Relaxed structures: SrMnSbF

A uniaxial stress strained SrMnSbF along [001]. Positive strain is tensile. Indices refer to the conventional cell of the ordered crystal (P4/nmm). The atoms and the rest of the lattice relaxed, so that the only stress is the imposed one.

SrMnSbF (P4/nmm), spin-polarized, relaxed in PBEsol (VASP):
{"group": "P4/nmm", "origin": 2, "cell": {"a": 4.209, "c": 9.366}, "sites": [["F", "2a", 0.25, 0.75, 0], ["Mn", "2b", 0.25, 0.75, 0.5], ["Sb", "2c", 0.25, 0.25, 0.3272], ["Sr", "2c", 0.25, 0.25, 0.8582]]}

SrMnSbF (P4/nmm), -3% uniaxial strain along [001], spin-polarized, relaxed in PBEsol (VASP):
{"group": "P4/nmm", "origin": 2, "cell": {"a": 4.251, "c": 9.086}, "sites": [["F", "2a", 0.25, 0.75, 0], ["Mn", "2b", 0.25, 0.75, 0.5], ["Sb", "2c", 0.25, 0.25, 0.3258], ["Sr", "2c", 0.25, 0.25, 0.8582]]}

SrMnSbF (P4/nmm), -1.5% uniaxial strain along [001], spin-polarized, relaxed in PBEsol (VASP):
{"group": "P4/nmm", "origin": 2, "cell": {"a": 4.23, "c": 9.227}, "sites": [["F", "2a", 0.25, 0.75, 0], ["Mn", "2b", 0.25, 0.75, 0.5], ["Sb", "2c", 0.25, 0.25, 0.3265], ["Sr", "2c", 0.25, 0.25, 0.8581]]}

SrMnSbF (P4/nmm), +1.5% uniaxial strain along [001], spin-polarized, relaxed in PBEsol (VASP):
{"group": "P4/nmm", "origin": 2, "cell": {"a": 4.189, "c": 9.508}, "sites": [["F", "2a", 0.25, 0.75, 0], ["Mn", "2b", 0.25, 0.75, 0.5], ["Sb", "2c", 0.25, 0.25, 0.328], ["Sr", "2c", 0.25, 0.25, 0.8582]]}

SrMnSbF (P4/nmm), +3% uniaxial strain along [001], spin-polarized, relaxed in PBEsol (VASP):
{"group": "P4/nmm", "origin": 2, "cell": {"a": 4.17, "c": 9.648}, "sites": [["F", "2a", 0.25, 0.75, 0], ["Mn", "2b", 0.25, 0.75, 0.5], ["Sb", "2c", 0.25, 0.25, 0.3288], ["Sr", "2c", 0.25, 0.25, 0.8584]]}

SrMnSbF (P4/nmm), +3% uniaxial strain along [001], other dimensions held, spin-polarized, relaxed in PBEsol (VASP):
{"group": "P4/nmm", "origin": 2, "cell": {"a": 4.209, "c": 9.648}, "sites": [["F", "2a", 0.25, 0.75, 0], ["Mn", "2b", 0.25, 0.75, 0.5], ["Sb", "2c", 0.25, 0.25, 0.3295], ["Sr", "2c", 0.25, 0.25, 0.8592]]}
